KMn2Cl7 (Cmmm)

KMn2Cl7 was derived from KTi2F7 (Cmmm) by replacing Ti by Mn, then replacing F by Cl.

The geometry is from r2SCAN (our DFT code, 500 eV cutoff) under symmetry constraints. Values from the hybrid HSE06 (our DFT code) and PBEsol (our DFT code) follow a separate relaxation.

Computing times, on virtual CPUs of a shared AMD EPYC server
Method | k-points | One run
r2SCAN (our DFT code) | 4×4×5 | 2.1 min on 1 CPU
r2SCAN (VASP) | 4×4×5 | not given
PBEsol (our DFT code) | 4×4×5 | 57 s on 1 CPU
r2SCAN+rVV10 (our DFT code) | 4×4×5 | 98 s on 1 CPU
TM (VASP) | 4×4×5 | not given
HSE06 (our DFT code) | 4×4×5 | 3.2 min on 6 CPUs
PBEsol+DMFT (w2dynamics) | 8×6×6 | not given
One run is the wall time to compute the 10-atom cell from scratch, at fixed geometry with those k-points, plus any analysis of its bands, orbitals and charges, which differs between methods. DMFT's k-points and times are for primitive cells, which can have fewer atoms, and one run covers its bands and all the iterations of its loop.

The cell's proportions changed by 47% as it relaxed. A machine-learned potential finds that this structure, once disturbed, distorts and gains at least 31 meV per atom. The formation energy's elemental references include antiferromagnetic fcc Mn. Bulk KMn2Cl7 was computed with parallel spins. At its relaxed geometry under PBEsol, the lower of two antiparallel starts ends about 45 meV per magnetic atom lower, so the moment, gap and stability given are not the ground state's.

The crystal is orthorhombic (Cmmm). Its primitive cell in fractional coordinates:
a, b, c = 9.461, 9.461, 4.022 Å; α, β, γ = 90°, 90°, 131.95°
Cl 0.5 0.5 0.5
Cl 0.7072 0.2928 0
Cl 0.2928 0.7072 0
Cl 0.0784 0.3411 0.5
Cl 0.9216 0.6589 0.5
Cl 0.3411 0.0784 0.5
Cl 0.6589 0.9216 0.5
K 0 0 0
Mn 0.6366 0.3634 0.5
Mn 0.3634 0.6366 0.5

Property | Method and value
Band gap (eV) | r2SCAN gives 0.44, HSE06 gives 1.46, PBEsol gives 0.19
Formation energy (eV/atom) | r2SCAN gives −1.450, HSE06 gives −1.304, PBEsol gives −1.131
Spin moment per atom (μB) | r2SCAN gives 0.80, HSE06 gives 0.80, PBEsol gives 0.80
Volume per atom (Å³) | r2SCAN gives 26.77, HSE06 gives 29.14, PBEsol gives 26.13

In r2SCAN the valence edge is mainly Cl p and Mn d; the conduction edge is mainly Mn d and Cl p. Dynamical mean-field theory (PBEsol+DMFT in w2dynamics; U = 6.8 eV and J = 0.76 eV on Mn d; a static U of 4 eV on Cl p) describes the paramagnet at 600 K. Such results depend on U and J, and a gap is typically 0.6 eV off. The paramagnet is an insulator, whose states are 40% Mn d just below the gap and 48% just above. It has a gap of about 1.0 eV and unscreened d moments of up to 4.1 μB.

At 0 K, PBEsol finds it unstable in this magnetic order.